Orthorhombic ReMo3Te8 from first principles

This crystal was derived from MoTe2 (P63/mmc) by replacing 25% of the Mo by W in an ordered pattern, then replacing W by Re.

We optimised the atoms and lattice with plane-wave rev-vdW-DF2 in VASP, keeping the symmetry.

Computing times, on virtual CPUs of a shared server
Method | k-points | One run
rev-vdW-DF2 (VASP) | 9×9×9 | 5 min on 16 CPUs
revTPSS (VASP) | 9×9×9 | 10 min on 16 CPUs
One run is the wall time to compute the 12-atom cell from scratch, at fixed geometry with those k-points, plus any analysis of its bands, orbitals and charges, which differs between methods.

The density of states is a broadened average over interpolated bands, and can be 20% or more from the value at the Fermi level itself.

{"space_group": "Imm2 (No. 44)", "abc_angstrom": [3.483, 28.403, 6.15], "angles": [90, 90, 90], "sites": [["Re", "2b", 0.5, 0, 0.12], ["Mo", "2a", 0, 0, 0.7114], ["Mo", "4d", 0, 0.2503, 0.3339], ["Te", "4d", 0, 0.3143, 0.6669], ["Te", "4d", 0, 0.1859, 0.6642], ["Te", "4d", 0, 0.0579, 0.3381], ["Te", "4d", 0, 0.4301, 0.3312]]}

Property | rev-vdW-DF2
Formation energy (eV/atom) | −0.147
Volume per atom (Å³) | 25.35
Density of states within 0.4 eV of E_F (states/eV per atom) | 0.24

It has no band gap in rev-vdW-DF2, and the states at the Fermi level are mainly Re d and Mo d.